ScNbV2P2 (I4mm)

ScNbV2P2 was modelled from ScZrV2Sb2 (I4mm) by replacing Sb by P, then replacing Zr by Nb.

r2SCAN: meta-GGA DFT (our DFT code), gave the structure
PBEsol: plane-wave DFT (our DFT code), relaxed for itself
PET-OMAD-S: machine-learned potential, relaxed for itself

Computing times, on virtual CPUs of a shared AMD EPYC server
Method | k-points | One run
r2SCAN (our DFT code) | 10×10×10 | 54 s on 1 CPU
PBEsol (our DFT code) | 10×10×10 | 47 s on 1 CPU
r2SCAN+SOC (our DFT code) | 10×10×10 | 2.3 min on 1 CPU
OFR2 (VASP) | 10×10×10 | not given
PET-OMAD-S | n/a | under 1 s on 1 CPU
PBEsol+DMFT (w2dynamics) | 12×12×12 | not given
One run is the wall time to compute the 6-atom cell from scratch, at fixed geometry with those k-points, plus any analysis of its bands, orbitals and charges, which differs between methods. DMFT's k-points and times are for primitive cells, which can have fewer atoms, and one run covers its bands and all the iterations of its loop.

The formation energy's elemental references include orthorhombic P. The density of states is a broadened average over interpolated bands, and can be 20% or more from the value at the Fermi level itself.

The crystal is tetragonal (I4mm). Its primitive cell in JSON:
{"lattice_angstrom": [[0.0, -3.6004, 0.0], [-3.6004, 0.0, 0.0], [1.8002, -1.8002, -6.7753]], "species": ["Sc", "V", "V", "Nb", "P", "P"], "fractional": [[0.993, 0.007, 0.014], [0.6714, 0.8286, 0.6572], [0.1714, 0.3286, 0.6572], [0.341, 0.659, 0.3181], [0.5431, 0.4569, 0.9138], [0.8004, 0.1996, 0.3991]]}

At 0 K, r2SCAN finds no imaginary vibration at the zone centre, though PET-OMAD-S finds it unstable, with imaginary vibration in a supercell of 24 atoms (down to 48i cm⁻¹).

Property | Method and value
Formation energy (eV/atom) | r2SCAN gives −1.086, PBEsol gives −1.060, PET-OMAD-S gives −1.051
Volume per atom (Å³) | r2SCAN gives 14.64, PBEsol gives 14.27, PET-OMAD-S gives 14.22
Bulk modulus (GPa) | PBEsol gives 184, PET-OMAD-S gives 169
Density of states at E_F (states/eV per atom) | r2SCAN gives 0.56, PBEsol gives 0.63
Shear modulus (GPa) | PBEsol gives 86, PET-OMAD-S gives 77
Highest phonon at Γ (cm⁻¹) | r2SCAN gives 391, PBEsol gives 393, PET-OMAD-S gives 387

It has no band gap in r2SCAN, and the states at the Fermi level are mainly V d and Nb d. Dynamical mean-field theory (PBEsol+DMFT in w2dynamics; U = 3 eV and J = 0.48 eV on Nb d; U = 4.9 eV and J = 0.64 eV on V d; a static U of 2 eV on P p) describes the paramagnet at 600 K. Such results depend on U and J, and some true Mott insulators stay metals. The paramagnet is a Fermi liquid. It has a mass enhancement of 1.2 and no large unscreened d moment.